Orthorhombic LaIrAg from first principles

This crystal was built from LaIrCu (Imma) by replacing Cu by Ag.

Method
The geometry is from r2SCAN (our DFT code, 500 eV cutoff) under symmetry constraints. Values from the hybrid HSE06 (our DFT code), PBEsol (our DFT code) and the hybrid HISS+SOC (our DFT code) follow a separate relaxation.

Computing times, on virtual CPUs of a shared AMD EPYC server
Method | k-points | One run
r2SCAN (our DFT code) | 10×10×10 | 96 s on 1 CPU
r2SCAN (GPAW) | 10×10×10 | not given
PBEsol (our DFT code) | 10×10×10 | 70 s on 1 CPU
MS-PBEl (VASP) | 10×10×10 | not given
r2SCAN+SOC (our DFT code) | 10×10×10 | 2 min on 2 CPUs
HSE06 (our DFT code) | 8×8×8 | 47 s on 8 CPUs
HISS+SOC (our DFT code) | 8×8×8 | 3.6 min on 16 CPUs
One run is the wall time to compute the 6-atom cell from scratch, at fixed geometry with those k-points, plus any analysis of its bands, orbitals and charges, which differs between methods.

A machine-learned potential finds that this structure, once disturbed, distorts and gains at least 5 meV per atom. HSE06 tends to make a metal's bands too wide and its moments too large, so a GGA is often nearer to measurement. HISS+SOC tends to make a metal's bands too wide and its moments too large, so a GGA is often nearer to measurement. HISS is a doubly range-separated hybrid on PBE, with exact exchange only at middle range. The density of states is a broadened average over interpolated bands, and can be 20% or more from the value at the Fermi level itself.

Properties
Method | Formation energy (eV/atom) | Volume per atom (Å³) | Density of states at E_F (states/eV per atom) | Highest phonon at Γ (cm⁻¹)
r2SCAN | −0.404 | 20.44 | 0.47 | n/a
HSE06 | −0.388 | 20.44 | 0.31 | 261
PBEsol | −0.369 | 19.75 | 0.52 | 254
HISS+SOC | n/a | 20.43 | 0.31 | n/a

It has no band gap in r2SCAN. It has none in HSE06 or HISS+SOC either.

Stability
At 0 K, PBEsol finds no imaginary vibration at the zone centre, though the machine-learned potential PET-MAD-S 1.6 finds it unstable, with imaginary vibration in a supercell of 48 atoms (down to 41i cm⁻¹).

Structure
data_LaIrAg
_symmetry_space_group_name_H-M 'Imma'
_symmetry_Int_Tables_number 74
_cell_length_a 5.27
_cell_length_b 5.772
_cell_length_c 8.062
_cell_angle_alpha 90
_cell_angle_beta 90
_cell_angle_gamma 90
loop_
_atom_site_label
_atom_site_fract_x
_atom_site_fract_y
_atom_site_fract_z
Ag1 0.25 0.25 0.25
La1 0 0.25 0.6283
Ir1 0 0 0